Relaxed structures: HfNbSe2Te2

In HfNbSe2Te2, every Hf atom was replaced by Ti, Zr or Mo. Each began in the structure of HfNbSe2Te2, and the atoms and the lattice relaxed within its symmetry.

HfNbSe2Te2 (P3m1), relaxed in BEEF-vdW (VASP):
{"group": "P3m1", "cell": {"a": 3.732, "c": 13.688}, "sites": [["Hf", "1a", 0, 0, 0.4929], ["Nb", "1a", 0, 0, 0.9903], ["Se", "1c", "2/3", "1/3", 0.379], ["Se", "1c", "2/3", "1/3", 0.8778], ["Te", "1b", "1/3", "2/3", 0.1264], ["Te", "1b", "1/3", "2/3", 0.6337]]}

TiNbSe2Te2 (P3m1), relaxed in r2SCAN+rVV10 (our DFT code):
{"group": "P3m1", "cell": {"a": 3.621, "c": 13.015}, "sites": [["Nb", "1a", 0, 0, 0.9923], ["Se", "1c", "2/3", "1/3", 0.3798], ["Se", "1c", "2/3", "1/3", 0.8726], ["Te", "1b", "1/3", "2/3", 0.1363], ["Te", "1b", "1/3", "2/3", 0.6296], ["Ti", "1a", 0, 0, 0.4893]]}

TiNbSe2Te2 (P3m1), relaxed in rVV10 (VASP):
{"group": "P3m1", "cell": {"a": 3.667, "c": 13.058}, "sites": [["Nb", "1a", 0, 0, 0.9923], ["Se", "1c", "2/3", "1/3", 0.378], ["Se", "1c", "2/3", "1/3", 0.8706], ["Te", "1b", "1/3", "2/3", 0.1387], ["Te", "1b", "1/3", "2/3", 0.6315], ["Ti", "1a", 0, 0, 0.489]]}

TiNbSe2Te2 (P3m1), relaxed in BEEF-vdW (VASP):
{"group": "P3m1", "cell": {"a": 3.636, "c": 13.508}, "sites": [["Nb", "1a", 0, 0, 0.9929], ["Se", "1c", "2/3", "1/3", 0.382], ["Se", "1c", "2/3", "1/3", 0.8757], ["Te", "1b", "1/3", "2/3", 0.1336], ["Te", "1b", "1/3", "2/3", 0.6267], ["Ti", "1a", 0, 0, 0.4891]]}

ZrNbSe2Te2 (P3m1), relaxed in r2SCAN+rVV10 (our DFT code):
{"group": "P3m1", "cell": {"a": 3.729, "c": 13.077}, "sites": [["Nb", "1a", 0, 0, 0.9912], ["Se", "1c", "2/3", "1/3", 0.3719], ["Se", "1c", "2/3", "1/3", 0.8758], ["Te", "1b", "1/3", "2/3", 0.1313], ["Te", "1b", "1/3", "2/3", 0.6385], ["Zr", "1a", 0, 0, 0.4912]]}

ZrNbSe2Te2 (P3m1), relaxed in rVV10 (VASP):
{"group": "P3m1", "cell": {"a": 3.768, "c": 13.146}, "sites": [["Nb", "1a", 0, 0, 0.9914], ["Se", "1c", "2/3", "1/3", 0.3696], ["Se", "1c", "2/3", "1/3", 0.874], ["Te", "1b", "1/3", "2/3", 0.1337], ["Te", "1b", "1/3", "2/3", 0.6406], ["Zr", "1a", 0, 0, 0.4908]]}

ZrNbSe2Te2 (P3m1), relaxed in BEEF-vdW (VASP):
{"group": "P3m1", "cell": {"a": 3.737, "c": 13.611}, "sites": [["Nb", "1a", 0, 0, 0.9917], ["Se", "1c", "2/3", "1/3", 0.3746], ["Se", "1c", "2/3", "1/3", 0.8788], ["Te", "1b", "1/3", "2/3", 0.1285], ["Te", "1b", "1/3", "2/3", 0.6354], ["Zr", "1a", 0, 0, 0.4911]]}

MoNbSe2Te2 (P3m1), unstable to distortion according to a learned potential, relaxed in r2SCAN+rVV10 (our DFT code):
{"group": "P3m1", "cell": {"a": 3.514, "c": 13.301}, "sites": [["Mo", "1a", 0, 0, 0.4923], ["Nb", "1a", 0, 0, 0.9922], ["Se", "1c", "2/3", "1/3", 0.3759], ["Se", "1c", "2/3", "1/3", 0.8711], ["Te", "1b", "1/3", "2/3", 0.1362], ["Te", "1b", "1/3", "2/3", 0.6323]]}

MoNbSe2Te2 (P3m1), unstable to distortion according to a learned potential, relaxed in rVV10 (VASP):
{"group": "P3m1", "cell": {"a": 3.57, "c": 13.342}, "sites": [["Mo", "1a", 0, 0, 0.4921], ["Nb", "1a", 0, 0, 0.9922], ["Se", "1c", "2/3", "1/3", 0.3736], ["Se", "1c", "2/3", "1/3", 0.8693], ["Te", "1b", "1/3", "2/3", 0.1382], ["Te", "1b", "1/3", "2/3", 0.6346]]}

MoNbSe2Te2 (P3m1), unstable to distortion according to a learned potential, relaxed in BEEF-vdW (VASP):
{"group": "P3m1", "cell": {"a": 3.524, "c": 13.848}, "sites": [["Mo", "1a", 0, 0, 0.4932], ["Nb", "1a", 0, 0, 0.9919], ["Se", "1c", "2/3", "1/3", 0.3789], ["Se", "1c", "2/3", "1/3", 0.8734], ["Te", "1b", "1/3", "2/3", 0.1321], ["Te", "1b", "1/3", "2/3", 0.6304]]}

TiNbSe2Te2 (P3m1), held on the lattice of HfNbSe2Te2, relaxed in r2SCAN+rVV10 (our DFT code):
{"group": "P3m1", "cell": {"a": 3.724, "c": 13.081}, "sites": [["Nb", "1a", 0, 0, 0.9921], ["Se", "1c", "2/3", "1/3", 0.3839], ["Se", "1c", "2/3", "1/3", 0.8763], ["Te", "1b", "1/3", "2/3", 0.1328], ["Te", "1b", "1/3", "2/3", 0.626], ["Ti", "1a", 0, 0, 0.4889]]}

TiNbSe2Te2 (P3m1), held on the lattice of HfNbSe2Te2, relaxed in rVV10 (VASP):
{"group": "P3m1", "cell": {"a": 3.765, "c": 13.15}, "sites": [["Nb", "1a", 0, 0, 0.9921], ["Se", "1c", "2/3", "1/3", 0.382], ["Se", "1c", "2/3", "1/3", 0.8743], ["Te", "1b", "1/3", "2/3", 0.1351], ["Te", "1b", "1/3", "2/3", 0.6281], ["Ti", "1a", 0, 0, 0.4885]]}

TiNbSe2Te2 (P3m1), held on the lattice of HfNbSe2Te2, relaxed in BEEF-vdW (VASP):
{"group": "P3m1", "cell": {"a": 3.732, "c": 13.687}, "sites": [["Nb", "1a", 0, 0, 0.993], ["Se", "1c", "2/3", "1/3", 0.3865], ["Se", "1c", "2/3", "1/3", 0.8805], ["Te", "1b", "1/3", "2/3", 0.1295], ["Te", "1b", "1/3", "2/3", 0.622], ["Ti", "1a", 0, 0, 0.4884]]}
